Relaxed structures from a DFT study of N on O's site in Y3Al5O12 (Ia-3d)

They can include metastable forms and reference structures, such as a clean host or a free molecule. Learned potentials proposed many of the starting structures, and made any amorphous part.

A periodic cell (Al20NO47Y12, net moment 1 μB), relaxed in HSE06:
80
Lattice="6.0052 6.0052 -6.0052 6.0052 6.0052 6.0052 6.0052 -6.0052 -6.0052" pbc="T T T"
Al 12.007 -0.002 -12.004
O 11.643 0.604 -10.222
Al 10.503 -0.004 -9.018
Al 9.014 2.997 -9.009
O 13.229 2.409 -8.649
O 9.367 1.206 -8.416
Al 12.015 3.012 -7.515
O 8.407 3.365 -7.216
O 7.801 -0.362 -6.609
O 6.604 -4.22 -6.375
O 11.378 1.806 -6.408
O 12.623 4.219 -6.374
Al 9.01 -1.499 -6.003
Al 6.005 -0.002 -6.006
Al 12.002 0.001 -6.042
Y 9.012 1.502 -6.009
Al 9.008 4.503 -6.005
Y 15.007 4.499 -5.993
O 6.607 1.79 -5.64
O 10.224 -0.363 -5.392
O 7.798 5.641 -5.404
O 13.8 6.37 -5.399
O 8.408 -2.636 -4.795
O 14.393 2.61 -4.785
O 9.603 3.37 -4.789
Y 6.008 -3.002 -4.51
Al 6.002 3 -4.504
Y 11.97 3.028 -4.507
N 12.439 0.659 -4.25
O 6.378 -0.602 -4.216
O 11.64 5.414 -4.212
O 8.645 1.213 -3.606
O 15.372 4.786 -3.614
O 9.373 7.22 -3.603
O 4.789 2.397 -3.372
O 7.213 3.606 -3.369
O 13.22 8.408 -3.369
Y 4.515 -0.007 -3.004
Al 7.509 0.004 -3.005
Y 10.502 0.011 -2.983
Al 2.995 2.993 -2.996
Al 9 3.006 -2.996
Y 7.507 6.007 -3.008
Al 10.506 6.009 -2.996
Y 13.507 6.003 -3.001
O 4.803 -2.398 -2.65
O 10.775 2.41 -2.622
O 13.216 3.605 -2.64
O 8.655 -1.2 -2.4
O 2.667 1.202 -2.362
O 9.368 4.798 -2.397
O 6.373 0.602 -1.792
O 5.633 5.398 -1.804
O 11.644 6.609 -1.787
Y 6.004 2.997 -1.506
Al 12.007 2.999 -1.504
Y 12.008 9.003 -1.5
O 8.398 2.635 -1.211
O 3.607 3.374 -1.211
O 9.609 8.647 -1.206
O 4.221 -0.375 -0.599
O 10.214 0.36 -0.603
O 7.797 6.372 -0.628
O 11.411 4.214 -0.364
Al 6.007 0.002 0.001
Y 3.013 1.501 0.004
Al 9.004 1.501 -0.001
Y 8.996 4.501 0.005
Al 9.006 7.5 -0.004
O 6.61 4.198 0.341
O 5.397 1.79 0.364
O 11.404 10.219 0.37
O 10.215 6.363 0.602
O 9.612 2.635 1.207
Al 6.006 3.006 1.496
O 8.665 4.78 2.42
O 4.795 3.61 2.636
Al 3.006 3.005 3.001
Al 7.542 5.982 3.061
O 6.363 5.384 4.225

A periodic cell (Al20NO47Y12, charge -1), relaxed in HSE06:
80
Lattice="6.0052 6.0052 -6.0052 6.0052 6.0052 6.0052 6.0052 -6.0052 -6.0052" pbc="T T T"
O 11.649 0.607 -10.217
Al 10.513 0.002 -9.001
O 13.222 2.409 -8.653
O 9.363 1.212 -8.426
Al 12.011 3.018 -7.518
O 8.415 3.358 -7.216
O 7.782 -0.367 -6.627
O 6.611 -4.213 -6.374
O 11.357 1.798 -6.446
O 12.626 4.202 -6.363
Al 8.986 -1.511 -6.025
Al 12.008 0.022 -5.969
Y 9.021 1.491 -6.008
Al 9.012 4.495 -6.002
Y 15.015 4.506 -6.018
Al 6.013 5.998 -6.005
Al 12.015 5.992 -5.998
O 6.605 1.793 -5.648
O 10.187 -0.384 -5.439
O 7.807 5.638 -5.394
O 13.809 6.373 -5.408
O 8.396 -2.645 -4.807
O 14.462 2.661 -4.799
O 9.607 3.358 -4.794
Y 6.009 -3.003 -4.511
Y 12.03 2.898 -4.503
Al 6.008 2.998 -4.504
O 6.381 -0.595 -4.221
N 12.341 0.66 -4.216
O 11.647 5.434 -4.213
O 8.645 1.214 -3.611
O 15.383 4.797 -3.597
O 9.37 7.223 -3.609
O 4.806 2.392 -3.366
O 7.217 3.606 -3.37
O 13.22 8.409 -3.372
Al 9.011 -2.994 -3.007
Y 4.505 -0.006 -3.001
Al 7.522 -0.003 -3.004
Y 10.564 0.033 -3.025
Al 3.01 2.995 -3.004
Al 9.011 3.008 -3.005
Y 7.505 6.013 -2.991
Al 10.506 6.011 -3.006
Y 13.506 5.994 -3.012
O 4.802 -2.388 -2.657
O 10.77 2.441 -2.604
O 13.232 3.6 -2.637
O 8.64 -1.222 -2.4
O 2.674 1.2 -2.375
O 9.366 4.803 -2.404
O 6.377 0.59 -1.79
O 5.644 5.396 -1.791
O 11.639 6.61 -1.791
Y 6.009 3.003 -1.505
Al 12.014 3.007 -1.505
Y 12.015 9.025 -1.505
O 8.399 2.638 -1.212
O 3.607 3.361 -1.218
O 9.616 8.64 -1.215
O 7.813 6.374 -0.654
O 4.223 -0.38 -0.599
O 10.23 0.367 -0.593
O 11.412 4.216 -0.362
Y 3.01 1.493 -0.009
Al 9.015 1.504 -0.007
Y 8.989 4.509 0.006
Al 12.007 6.008 -0.006
Al 9.004 7.504 -0.001
O 6.626 4.191 0.338
O 5.401 1.792 0.357
O 11.404 10.217 0.377
O 10.215 6.365 0.604
O 9.613 2.64 1.205
Al 6.008 3.008 1.493
O 8.655 4.79 2.412
O 4.796 3.596 2.631
Al 9.008 3.007 2.999
Al 7.494 6.025 2.989
O 6.4 5.371 4.252

A periodic cell (Al20NO47Y12, charge +1), relaxed in HSE06:
80
Lattice="6.0052 6.0052 -6.0052 6.0052 6.0052 6.0052 6.0052 -6.0052 -6.0052" pbc="T T T"
O 11.628 0.579 -10.245
Al 10.483 -0.04 -9.053
Al 14.999 3.007 -8.988
O 13.229 2.415 -8.651
O 9.358 1.179 -8.448
Al 12.033 3.024 -7.512
O 8.402 3.36 -7.224
O 7.833 -0.355 -6.581
O 6.613 -4.213 -6.366
O 11.367 1.823 -6.415
O 12.675 4.22 -6.355
Al 12.056 0.048 -6.083
Al 6.008 -0.003 -6.003
Y 9.011 1.514 -6.023
Al 9.006 4.506 -6.023
Y 15.039 4.578 -6.046
Al 9.051 -1.46 -5.93
O 6.588 1.792 -5.636
O 7.801 5.648 -5.432
O 13.81 6.386 -5.393
O 10.296 -0.315 -5.323
O 8.427 -2.618 -4.762
O 13.894 1.99 -4.755
O 9.578 3.37 -4.798
Y 6.01 -2.996 -4.508
Al 5.97 3.008 -4.516
Y 11.868 3.1 -4.511
N 12.811 0.918 -4.374
O 6.374 -0.599 -4.214
O 11.642 5.432 -4.21
O 15.332 4.707 -3.663
O 8.639 1.218 -3.614
O 9.366 7.222 -3.569
O 4.716 2.429 -3.402
O 7.185 3.594 -3.371
O 13.227 8.413 -3.37
Al 3.017 -3.005 -3.008
Y 4.53 -0.015 -2.994
Al 7.505 0.017 -3.007
Y 10.492 0.024 -2.989
Al 8.982 2.997 -3.001
Y 7.497 5.962 -3.046
Al 10.503 6.007 -2.987
Y 13.494 6.013 -3
Al 3.006 3.007 -2.813
O 4.81 -2.394 -2.64
O 10.778 2.379 -2.629
O 13.232 3.59 -2.648
O 8.664 -1.177 -2.391
O 9.392 4.76 -2.432
O 2.723 1.228 -2.262
O 6.375 0.621 -1.79
O 5.596 5.384 -1.818
O 11.645 6.618 -1.783
Y 6.007 3.028 -1.489
Al 12.013 2.987 -1.507
Y 12.037 9.003 -1.5
O 8.382 2.641 -1.209
O 3.641 3.414 -1.14
O 9.532 8.663 -1.099
O 7.804 6.267 -0.801
O 4.249 -0.39 -0.58
O 10.206 0.375 -0.619
O 11.423 4.213 -0.377
Al 8.945 7.373 -0.086
Al 6.021 0.021 0.003
Al 12.023 0.018 -0.02
Al 9.002 1.519 0.001
Y 9.015 4.482 -0.005
Y 3.047 1.504 0.061
O 11.412 10.239 0.334
O 5.409 1.807 0.371
O 6.598 4.246 0.39
O 10.199 6.347 0.584
O 9.622 2.644 1.204
Al 6.003 3.019 1.517
O 8.688 4.792 2.438
O 4.784 3.59 2.679
Al 7.615 6.046 3.056
O 6.368 5.448 4.145

A periodic cell (Al20NO47Y12, charge +3), relaxed in HSE06:
80
Lattice="6.0052 6.0052 -6.0052 6.0052 6.0052 6.0052 6.0052 -6.0052 -6.0052" pbc="T T T"
O 11.633 0.641 -10.254
Al 10.525 -0.063 -9.057
Al 14.988 2.979 -8.978
Al 9.06 2.765 -8.934
O 13.19 2.396 -8.667
O 9.409 1.109 -8.363
Al 12.001 2.984 -7.51
O 8.435 3.376 -7.27
O 7.81 -0.376 -6.565
O 12.618 4.229 -6.413
O 11.483 1.766 -6.3
Al 9.043 -1.486 -5.968
Al 6.008 0.002 -5.975
Y 9.004 1.488 -5.963
Al 9.004 4.515 -6.033
Y 14.986 4.482 -5.983
Al 17.912 5.914 -5.931
O 6.619 1.774 -5.644
O 7.787 5.684 -5.469
O 10.308 -0.344 -5.356
O 13.789 6.366 -5.366
O 8.394 -2.643 -4.785
O 9.597 3.368 -4.812
O 14.33 2.54 -4.744
Y 6.007 -2.978 -4.502
Al 6.012 2.965 -4.501
Y 11.966 3.173 -4.549
O 6.331 -0.632 -4.194
O 11.654 5.4 -4.205
O 8.633 1.171 -3.632
O 15.371 4.759 -3.637
O 9.378 7.205 -3.573
O 4.795 2.376 -3.371
O 7.231 3.592 -3.388
O 13.266 8.453 -3.348
Al 8.986 2.951 -3.052
Y 7.525 5.978 -3.067
Y 10.401 -0.125 -2.993
Y 4.503 0.043 -2.958
Al 7.477 -0.015 -3.006
Al 3.059 3.032 -2.967
Al 10.524 6.005 -2.987
Y 13.513 5.966 -2.967
O 4.733 -2.411 -2.654
O 10.9 2.252 -2.747
O 13.221 3.599 -2.643
O 8.618 -1.223 -2.39
O 9.429 4.73 -2.435
O 2.804 1.287 -2.19
O 5.668 5.368 -1.867
O 6.351 0.615 -1.805
O 11.656 6.586 -1.772
Al 11.934 3.086 -1.563
Y 6.028 2.974 -1.521
Y 11.994 8.98 -1.494
O 8.46 2.593 -1.252
O 3.682 3.428 -1.177
O 9.594 8.638 -1.19
O 7.81 6.346 -0.694
O 4.254 -0.385 -0.585
O 12.635 1.718 -0.644
O 10.182 0.351 -0.545
O 11.384 4.193 -0.36
Y 9.023 4.499 -0.167
Al 6.023 5.949 -0.166
Al 6.034 0.008 -0.007
Al 8.981 1.505 0.039
Al 8.994 7.48 0.002
Y 3.199 1.54 0.125
O 6.612 4.201 0.309
O 5.448 1.784 0.388
O 11.382 10.182 0.401
O 10.188 6.322 0.638
O 9.528 2.729 1.253
Al 6.044 3.02 1.503
O 8.059 5.541 1.968
N 7.08 6.278 1.966
O 4.793 3.585 2.632
Al 7.193 6.777 3.906
O 6.259 5.375 4.262

A periodic cell (Al20NO47Y12, charge +5), relaxed in DD-RSH-CAM:
80
Lattice="6.0052 6.0052 -6.0052 6.0052 6.0052 6.0052 6.0052 -6.0052 -6.0052" pbc="T T T"
Al 12.001 0.029 -11.978
O 11.625 0.656 -10.245
Al 10.483 0.078 -9.077
Al 9.099 -2.674 -8.82
O 13.241 2.415 -8.604
O 9.362 1.242 -8.383
Al 12.048 2.994 -7.471
O 8.238 3.531 -7.249
O 7.831 -0.349 -6.6
O 6.715 -4.229 -6.4
O 12.585 4.285 -6.353
Al 11.926 -0.076 -6.256
O 11.528 1.781 -6.238
Y 8.969 1.495 -5.977
Y 15.109 4.587 -6.047
Al 9.015 -1.46 -5.925
Al 8.853 4.53 -5.919
O 6.557 1.77 -5.624
O 10.279 -0.314 -5.382
O 13.901 6.404 -5.392
O 7.739 5.655 -5.254
O 9.556 3.402 -4.834
O 8.41 -2.573 -4.72
O 14.197 2.189 -4.747
Y 6.035 -3.01 -4.498
Al 5.938 2.985 -4.497
Y 11.749 3.312 -4.513
O 11.567 5.519 -4.309
O 6.398 -0.599 -4.218
O 15.349 4.861 -3.655
O 8.665 1.204 -3.599
O 9.343 7.233 -3.528
O 4.633 2.436 -3.353
O 7.165 3.522 -3.353
O 13.223 8.421 -3.373
Y 4.591 -0.036 -3.162
Al 8.968 -2.962 -2.965
Al 7.524 0.006 -2.996
Y 10.512 -0.038 -2.953
Al 8.952 2.965 -2.979
Y 7.468 5.947 -3.023
Al 10.476 6.009 -2.995
Y 13.488 6.107 -2.994
O 10.885 2.337 -2.701
O 13.266 3.624 -2.716
O 4.808 -2.451 -2.59
O 9.385 4.744 -2.458
O 8.673 -1.165 -2.35
O 5.549 5.367 -1.892
O 6.326 0.568 -1.788
O 11.623 6.584 -1.8
Y 6.01 2.959 -1.493
Al 12.075 2.972 -1.523
Y 11.91 8.924 -1.484
O 8.411 2.611 -1.217
O 3.403 -0.235 -1.14
O 3.556 3.342 -1.115
O 9.555 8.682 -1.147
O 7.748 6.262 -0.679
O 10.255 0.371 -0.627
O 11.463 4.181 -0.391
Al 9.03 7.332 -0.262
Al 6.25 0.116 0.017
Al 9.081 1.518 -0.03
Y 9.011 4.433 -0.012
Al 12.038 5.957 -0.032
Y 3.013 1.551 0.258
O 5.423 1.759 0.361
O 6.524 4.25 0.356
O 11.371 10.217 0.383
O 10.197 6.328 0.536
O 9.668 2.612 1.181
Al 5.992 3.021 1.516
N 7.732 7.226 1.943
O 8.734 4.702 2.39
O 4.766 3.586 2.655
Al 9.092 2.917 2.898
O 8.157 7.208 3.057
Al 7.99 5.163 3.865
O 6.345 5.378 4.241

A periodic cell (Al20NO47Y12, charge +4, net moment 1 μB), relaxed in DD-RSH-CAM:
80
Lattice="6.0052 6.0052 -6.0052 6.0052 6.0052 6.0052 6.0052 -6.0052 -6.0052" pbc="T T T"
Al 11.997 0.024 -11.973
O 11.617 0.636 -10.237
Al 10.476 0.041 -9.073
Al 14.978 3.035 -8.964
Al 9.053 -2.791 -8.878
O 13.236 2.416 -8.606
O 9.357 1.219 -8.389
Al 12.031 2.991 -7.475
O 8.25 3.538 -7.283
O 7.836 -0.354 -6.593
O 6.687 -4.228 -6.382
O 12.563 4.279 -6.362
O 11.512 1.767 -6.26
Al 9.022 -1.48 -5.952
Y 8.986 1.5 -5.987
Al 8.864 4.52 -5.951
Y 15.098 4.557 -6.031
O 6.581 1.777 -5.634
O 10.279 -0.325 -5.392
O 13.895 6.387 -5.395
O 7.745 5.647 -5.267
O 14.242 2.313 -4.751
O 9.575 3.399 -4.85
O 8.42 -2.574 -4.726
Y 6.018 -3.007 -4.49
Al 5.969 2.991 -4.503
Y 11.818 3.237 -4.506
O 11.578 5.496 -4.299
O 6.389 -0.59 -4.219
O 8.662 1.198 -3.599
O 15.347 4.812 -3.645
O 9.352 7.231 -3.539
O 4.693 2.432 -3.359
O 7.187 3.532 -3.355
O 13.217 8.402 -3.383
Y 4.561 0.03 -3.19
Al 7.514 0.001 -2.994
Al 8.972 2.97 -2.981
Y 7.475 5.961 -3.019
Al 10.483 6.004 -2.993
Y 13.491 6.067 -2.984
Y 10.51 -0.031 -2.948
O 10.846 2.358 -2.681
O 13.233 3.643 -2.691
O 4.799 -2.465 -2.596
O 8.669 -1.169 -2.35
O 9.377 4.755 -2.45
O 5.561 5.361 -1.885
O 6.323 0.571 -1.786
O 11.638 6.578 -1.804
Y 6.007 2.96 -1.504
Al 12.06 2.972 -1.515
Y 11.939 8.933 -1.492
O 8.409 2.616 -1.211
O 3.435 -0.231 -1.128
O 3.541 3.314 -1.148
O 9.555 8.665 -1.149
O 10.247 0.359 -0.622
O 7.748 6.282 -0.649
O 11.453 4.183 -0.381
Al 5.933 5.928 -0.241
Al 8.999 7.38 -0.152
Al 6.237 0.096 0.019
Al 9.072 1.511 -0.026
Y 9.012 4.455 0.003
Al 12.038 5.961 -0.032
Y 2.999 1.55 0.246
O 5.418 1.752 0.358
O 6.527 4.239 0.36
O 11.382 10.214 0.376
O 10.211 6.336 0.533
O 9.657 2.607 1.183
Al 5.989 3.009 1.513
N 7.583 7.346 1.99
O 8.733 4.697 2.377
O 4.774 3.588 2.66
Al 9.071 2.929 2.919
O 8.273 7.188 3.076
Al 8.002 5.317 3.81
O 6.347 5.399 4.238

A periodic cell (Al20NO47Y12, charge +3, net moment 2 μB), relaxed in DD-RSH-CAM:
80
Lattice="6.0052 6.0052 -6.0052 6.0052 6.0052 6.0052 6.0052 -6.0052 -6.0052" pbc="T T T"
O 11.64 0.628 -10.251
Al 10.517 -0.058 -9.071
Al 9.059 2.762 -8.939
O 13.193 2.413 -8.674
O 9.406 1.109 -8.387
Al 12.001 2.986 -7.519
O 8.46 3.378 -7.267
O 7.813 -0.373 -6.557
O 12.603 4.222 -6.417
O 11.496 1.758 -6.324
Al 9.041 -1.489 -5.985
Al 6.01 0 -5.986
Y 8.999 1.493 -5.963
Al 9.02 4.516 -6.032
Y 14.979 4.474 -5.99
Al 17.877 5.88 -5.897
O 6.603 1.77 -5.646
O 7.802 5.694 -5.495
O 10.301 -0.342 -5.402
O 13.784 6.364 -5.387
O 8.419 -2.636 -4.787
O 14.391 2.593 -4.759
O 9.595 3.367 -4.817
Y 11.989 3.153 -4.552
Y 6.013 -2.968 -4.51
Al 6.013 2.951 -4.493
O 6.342 -0.617 -4.199
O 11.655 5.4 -4.208
O 8.651 1.165 -3.624
O 15.372 4.767 -3.624
O 9.388 7.205 -3.568
O 4.805 2.373 -3.357
O 7.239 3.565 -3.391
O 13.265 8.459 -3.345
Al 8.995 2.95 -3.057
Y 7.532 5.986 -3.083
Y 10.447 -0.117 -3.014
Al 7.496 -0.02 -3.011
Y 4.527 0.061 -2.97
Al 3.057 3.036 -2.98
Al 10.531 6.002 -2.994
Y 13.512 5.958 -2.976
Al 8.99 8.99 -2.971
O 4.737 -2.427 -2.666
O 10.897 2.287 -2.743
O 13.225 3.599 -2.653
O 8.643 -1.219 -2.41
O 9.415 4.748 -2.448
O 2.793 1.276 -2.203
O 5.67 5.37 -1.907
O 6.364 0.602 -1.814
O 11.658 6.573 -1.779
Al 11.949 3.091 -1.572
Y 6.042 2.968 -1.518
Y 11.99 8.979 -1.496
O 8.471 2.596 -1.255
O 3.675 3.419 -1.181
O 9.582 8.627 -1.199
O 7.792 6.35 -0.655
O 4.259 -0.375 -0.581
O 12.629 1.739 -0.636
O 10.175 0.353 -0.508
O 11.396 4.191 -0.368
Y 9.034 4.502 -0.189
Al 5.983 5.938 -0.24
Al 6.039 0.001 -0.01
Al 8.975 1.508 0.038
Al 8.988 7.486 0.017
Y 3.235 1.555 0.138
O 6.594 4.215 0.295
O 5.476 1.791 0.389
O 11.376 10.159 0.427
O 10.188 6.317 0.618
O 9.505 2.736 1.246
Al 6.06 3.035 1.501
N 6.932 6.281 2.037
O 7.895 5.54 2.083
O 4.809 3.583 2.63
Al 7.224 6.723 4.037
O 6.234 5.375 4.347

A periodic cell (Al20NO47Y12, charge +2, net moment 1 μB), relaxed in DD-RSH-CAM:
80
Lattice="6.0052 6.0052 -6.0052 6.0052 6.0052 6.0052 6.0052 -6.0052 -6.0052" pbc="T T T"
O 11.627 0.574 -10.251
Al 10.48 -0.023 -9.065
Al 14.983 3.006 -8.987
Al 9.046 -2.953 -8.764
O 13.225 2.421 -8.647
O 9.365 1.19 -8.452
Al 12.04 3.016 -7.502
O 8.409 3.368 -7.217
O 7.837 -0.349 -6.568
O 6.606 -4.208 -6.365
O 11.415 1.822 -6.362
O 12.672 4.224 -6.351
Al 12.01 0.01 -6.159
Al 6.014 -0.001 -6.01
Y 9.007 1.518 -6.017
Al 9.005 4.519 -6.03
Y 15.049 4.6 -6.044
Al 9.044 -1.453 -5.916
O 6.569 1.799 -5.635
O 7.806 5.66 -5.453
O 13.813 6.397 -5.408
O 10.294 -0.306 -5.34
O 8.437 -2.609 -4.75
O 13.841 1.857 -4.787
O 9.564 3.384 -4.802
Y 6.012 -2.995 -4.506
Al 5.966 3.017 -4.518
Y 11.809 3.232 -4.529
O 6.362 -0.579 -4.215
O 11.643 5.46 -4.212
O 8.641 1.216 -3.606
O 15.331 4.725 -3.642
O 9.362 7.217 -3.548
O 4.717 2.459 -3.39
O 7.188 3.583 -3.375
O 13.226 8.44 -3.365
Y 7.494 5.95 -3.074
Al 3.024 -2.998 -3
Y 4.542 -0.005 -2.995
Al 7.498 0.023 -3.014
Y 10.452 -0.02 -2.978
Al 8.977 2.987 -3.01
Al 10.506 6.016 -2.981
Y 13.507 6.04 -3.004
O 10.843 2.343 -2.688
O 13.242 3.561 -2.688
O 4.816 -2.412 -2.627
O 9.413 4.747 -2.459
O 8.648 -1.173 -2.395
O 2.733 1.252 -2.26
O 6.375 0.62 -1.796
O 5.589 5.391 -1.843
O 11.652 6.614 -1.788
Y 6.022 3.016 -1.49
Al 12.033 2.976 -1.522
Y 12.04 8.998 -1.495
O 8.417 2.64 -1.223
O 3.644 3.429 -1.112
O 9.503 8.68 -1.096
O 7.798 6.236 -0.809
O 4.253 -0.378 -0.562
O 10.201 0.384 -0.61
O 11.445 4.206 -0.397
Al 8.954 7.349 -0.159
Al 6.03 0.047 -0.011
Al 12.018 0.032 -0.011
Al 9.005 1.53 0.006
Y 9.044 4.466 -0.03
Y 3.061 1.518 0.083
O 11.421 10.245 0.33
O 5.43 1.818 0.375
O 6.577 4.261 0.387
O 10.189 6.345 0.547
O 9.607 2.659 1.205
Al 6.001 3.034 1.523
N 6.994 6.833 1.572
O 8.694 4.809 2.48
O 4.78 3.585 2.689
Al 7.655 6.02 3.171
O 6.345 5.477 4.15

A periodic cell (Al20NO47Y12, charge +1, net moment 2 μB), relaxed in DD-RSH-CAM:
80
Lattice="6.0052 6.0052 -6.0052 6.0052 6.0052 6.0052 6.0052 -6.0052 -6.0052" pbc="T T T"
Al 11.991 -0.006 -11.991
O 11.637 0.585 -10.23
Al 10.488 -0.007 -9.045
Al 9.021 2.983 -8.997
O 13.22 2.397 -8.65
O 9.367 1.197 -8.419
Al 12.019 2.997 -7.513
O 8.411 3.368 -7.205
O 7.795 -0.361 -6.59
O 6.587 -4.231 -6.373
O 11.424 1.807 -6.35
O 12.599 4.232 -6.391
Al 11.955 -0.007 -6.148
Al 9.002 -1.497 -5.999
Y 8.987 1.504 -5.996
Al 9.008 4.503 -5.999
Y 14.999 4.491 -5.981
O 6.582 1.781 -5.635
O 10.227 -0.349 -5.417
O 7.795 5.641 -5.423
O 13.79 6.369 -5.414
O 8.42 -2.637 -4.79
O 14.367 2.594 -4.78
O 9.592 3.37 -4.785
Y 5.998 -3.011 -4.511
Al 5.991 2.993 -4.503
Y 11.944 3.17 -4.522
O 6.361 -0.599 -4.217
O 11.637 5.426 -4.214
O 8.638 1.196 -3.595
O 15.352 4.787 -3.613
O 9.366 7.206 -3.586
O 4.775 2.408 -3.369
O 7.206 3.578 -3.367
O 13.209 8.425 -3.355
Y 4.529 -0.002 -3.014
Al 7.489 -0.001 -3.009
Al 8.993 2.983 -3.003
Al 14.995 3 -2.992
Y 7.509 5.982 -3.042
Al 10.5 6.004 -2.99
Y 13.508 6.018 -2.991
Al 8.991 8.991 -2.998
Y 10.429 -0.054 -2.942
O 10.841 2.33 -2.691
O 13.199 3.596 -2.65
O 4.806 -2.432 -2.643
O 8.626 -1.208 -2.406
O 9.38 4.771 -2.422
O 2.662 1.202 -2.343
O 6.363 0.606 -1.803
O 5.622 5.404 -1.839
O 11.641 6.59 -1.79
Y 5.989 2.989 -1.51
Al 12.007 2.972 -1.512
Y 11.985 8.976 -1.487
O 8.428 2.631 -1.217
O 3.586 3.378 -1.207
O 9.577 8.64 -1.198
O 4.215 -0.368 -0.58
O 10.197 0.347 -0.593
O 7.781 6.35 -0.614
O 11.412 4.191 -0.379
Al 6.006 0.024 -0.017
Y 3.021 1.509 0.021
Al 8.996 1.495 0.003
Y 9.01 4.488 -0.009
Al 12.001 5.99 -0.003
Al 8.984 7.491 -0.002
O 5.416 1.801 0.365
O 6.572 4.228 0.36
O 11.407 10.209 0.371
O 10.197 6.351 0.585
O 9.586 2.633 1.21
Al 5.997 3.012 1.509
N 6.581 6.448 1.708
O 8.68 4.77 2.467
O 4.781 3.599 2.65
Al 7.61 5.916 3.207
O 6.329 5.396 4.232

A periodic cell (Al20NO47Y12, net moment 1 μB), relaxed in DD-RSH-CAM:
80
Lattice="6.0052 6.0052 -6.0052 6.0052 6.0052 6.0052 6.0052 -6.0052 -6.0052" pbc="T T T"
Al 12.007 -0.002 -12.003
O 11.646 0.59 -10.22
Al 10.503 -0.003 -9.02
Al 9.015 2.997 -9.008
O 13.226 2.424 -8.652
O 9.365 1.205 -8.431
Al 12.015 3.012 -7.516
O 8.422 3.363 -7.212
O 7.803 -0.36 -6.596
O 6.589 -4.218 -6.373
O 11.393 1.808 -6.406
O 12.607 4.216 -6.372
Al 9.008 -1.499 -6.004
Al 11.999 -0.002 -6.049
Y 9.014 1.501 -6.009
Al 9.009 4.502 -6.003
Y 15.006 4.497 -5.991
O 6.592 1.793 -5.642
O 10.22 -0.362 -5.409
O 7.8 5.643 -5.419
O 13.802 6.368 -5.414
O 8.422 -2.639 -4.797
O 14.411 2.615 -4.789
O 9.591 3.367 -4.791
Y 6.008 -3.002 -4.51
Al 6.003 3 -4.504
Y 11.968 3.031 -4.507
O 6.375 -0.587 -4.214
N 12.438 0.642 -4.249
O 11.643 5.426 -4.21
O 8.647 1.21 -3.59
O 15.369 4.79 -3.6
O 9.372 7.218 -3.589
O 4.793 2.411 -3.369
O 7.212 3.591 -3.366
O 13.218 8.424 -3.367
Y 4.517 -0.007 -3.005
Al 7.508 0.003 -3.005
Y 10.497 0.012 -2.976
Al 9.001 3.007 -2.996
Y 7.508 6.007 -3.008
Al 10.506 6.01 -2.997
Y 13.507 6.003 -3
O 4.806 -2.412 -2.652
O 10.777 2.426 -2.623
O 13.214 3.591 -2.643
O 8.656 -1.197 -2.415
O 2.671 1.2 -2.373
O 9.366 4.801 -2.413
O 6.371 0.588 -1.794
O 5.635 5.411 -1.809
O 11.647 6.595 -1.791
Y 6.004 2.995 -1.506
Al 12.007 3 -1.504
Y 12.008 9.004 -1.5
O 8.412 2.637 -1.209
O 3.592 3.372 -1.209
O 9.595 8.65 -1.205
O 4.218 -0.373 -0.583
O 10.211 0.358 -0.589
O 7.798 6.37 -0.618
O 11.426 4.212 -0.362
Al 6.006 0.002 0.001
Y 3.014 1.502 0.003
Al 9.003 1.501 -0.001
Y 8.995 4.502 0.004
Al 12.01 6.004 -0.001
Al 9.005 7.501 -0.006
O 6.595 4.194 0.336
O 5.411 1.791 0.362
O 11.418 10.216 0.368
O 10.212 6.361 0.586
O 9.597 2.638 1.205
Al 6.006 3.006 1.496
O 8.671 4.782 2.439
O 4.798 3.597 2.638
Al 3.006 3.005 3
Al 9.001 8.999 3.008
Al 7.547 5.978 3.07
O 6.36 5.397 4.226

A periodic cell (Al20NO47Y12, charge -1), relaxed in DD-RSH-CAM:
80
Lattice="6.0052 6.0052 -6.0052 6.0052 6.0052 6.0052 6.0052 -6.0052 -6.0052" pbc="T T T"
O 11.654 0.593 -10.213
Al 10.511 0.003 -9.004
O 13.219 2.425 -8.659
O 9.361 1.211 -8.441
Al 12.008 3.017 -7.52
O 8.431 3.357 -7.214
O 7.783 -0.364 -6.613
O 6.597 -4.212 -6.37
O 11.373 1.803 -6.442
O 12.61 4.199 -6.363
Al 8.988 -1.509 -6.026
Al 12.009 0.02 -5.974
Y 9.026 1.493 -6.011
Al 9.012 4.494 -6.002
Y 15.016 4.501 -6.02
Al 6.013 5.997 -6.004
Al 12.013 5.991 -5.998
O 6.591 1.797 -5.65
O 10.183 -0.378 -5.459
O 7.809 5.639 -5.405
O 13.809 6.366 -5.422
O 8.408 -2.647 -4.813
O 14.477 2.66 -4.801
O 9.59 3.356 -4.795
Y 6.007 -3.003 -4.513
Y 12.033 2.885 -4.496
Al 6.009 2.998 -4.501
O 6.376 -0.581 -4.218
N 12.344 0.651 -4.219
O 11.651 5.45 -4.211
O 8.645 1.213 -3.597
O 15.379 4.799 -3.584
O 9.367 7.219 -3.596
O 4.81 2.408 -3.359
O 7.217 3.59 -3.365
O 13.219 8.422 -3.371
Al 9.011 -2.995 -3.011
Y 4.501 -0.007 -3.003
Al 7.52 -0.003 -3.005
Y 10.562 0.029 -3.021
Al 3.01 2.995 -3.004
Al 9.014 3.007 -3.002
Y 7.506 6.015 -2.983
Al 10.508 6.012 -3.006
Y 13.507 5.996 -3.009
O 4.804 -2.399 -2.661
O 10.773 2.456 -2.604
O 13.229 3.586 -2.635
O 8.636 -1.224 -2.416
O 2.677 1.201 -2.385
O 9.364 4.807 -2.42
O 6.373 0.574 -1.793
O 5.645 5.408 -1.801
O 11.643 6.596 -1.793
Y 6.01 3.008 -1.498
Al 12.011 3.008 -1.502
Y 12.02 9.027 -1.509
O 8.412 2.639 -1.208
O 3.59 3.359 -1.215
O 9.605 8.647 -1.218
O 4.219 -0.377 -0.585
O 10.224 0.363 -0.572
O 7.82 6.379 -0.643
O 11.426 4.216 -0.357
Y 3.01 1.493 -0.01
Al 9.012 1.502 -0.005
Y 8.983 4.512 0.005
Al 12.007 6.009 -0.006
Al 9.01 7.509 -0.006
O 6.614 4.186 0.336
O 5.412 1.793 0.353
O 11.421 10.212 0.376
O 10.214 6.365 0.589
O 9.598 2.644 1.201
Al 6.009 3.006 1.491
O 8.661 4.79 2.425
O 4.798 3.578 2.631
Al 9.008 3.008 2.998
Al 7.497 6.022 2.995
O 6.396 5.383 4.256
